Tetragonal K2Cu2Si3C from first principles

K2Cu2Si3C was modelled from RbAgC2 (P4/mmm) by replacing Ag by Cu, then replacing Rb by K, then replacing 75% of the C by Si in an ordered pattern.

The geometry is from HSE06 (VASP, 520 eV cutoff) under symmetry constraints. Values from r2SCAN (VASP) and the machine-learned potential PET-OMAD-S follow a separate relaxation.

Computing times, on virtual CPUs of a shared Intel Xeon server
Method | k-points | One run
HSE06 (VASP) | 3×3×3 | not given
r2SCAN (VASP) | 5×5×5 | not given
MS2 (GPAW) | 5×5×5 | 8.2 min on 4 CPUs
v2-sregTM (VASP) | 5×5×5 | not given
PBEsol0 (VASP) | 3×3×3 | not given
PET-OMAD-S | n/a | under 1 s on 1 CPU
One run is the wall time to compute the 8-atom cell from scratch, at fixed geometry with those k-points, plus any analysis of its bands, orbitals and charges, which differs between methods. Semilocal runs correct the energies, forces and stresses of HSE06 (VASP) for a coarse k-mesh, and a single run's time leaves them out.

A machine-learned potential finds that this structure, once disturbed, distorts and gains at least 164 meV per atom. The formation energy's elemental references include diamond-cubic C. The HSE06 k-mesh is coarse, which can put its gap about 0.05 eV off.

The crystal is tetragonal (I4mm). Its primitive cell in JSON:
{"lattice_angstrom": [[-4.832, 4.832, 0.0], [-4.832, -4.832, 0.0], [4.832, 0.0, 6.133]], "species": ["Si", "Si", "Si", "C", "K", "K", "Cu", "Cu"], "fractional": [[0.0708, 0.5708, 0.1415], [0.6029, 0.1029, 0.2058], [0.4346, 0.9346, 0.8691], [0.9358, 0.4358, 0.8717], [0.9591, 0.9591, 0.9182], [0.4591, 0.4591, 0.9182], [0.2528, 0.7528, 0.5056], [0.785, 0.285, 0.57]]}

Method | Band gap (eV) | Formation energy (eV/atom) | Volume per atom (Å³) | Harmonic-mean electron mass (m_e)
HSE06 | 1.01 | 0.630 | 35.80 | 0.468
r2SCAN | 0.34 | 0.617 | 34.39 | 0.412
PET-OMAD-S | n/a | 0.723 | 32.37 | n/a

In HSE06 the gap is indirect. The hybrid PBEsol0 in the program VASP disagrees on the band gap, giving 1.59 eV.

At 0 K, PBEsol in the program GPAW finds a vibration that is very soft or unstable. In HSE06 it is unstable against its elements.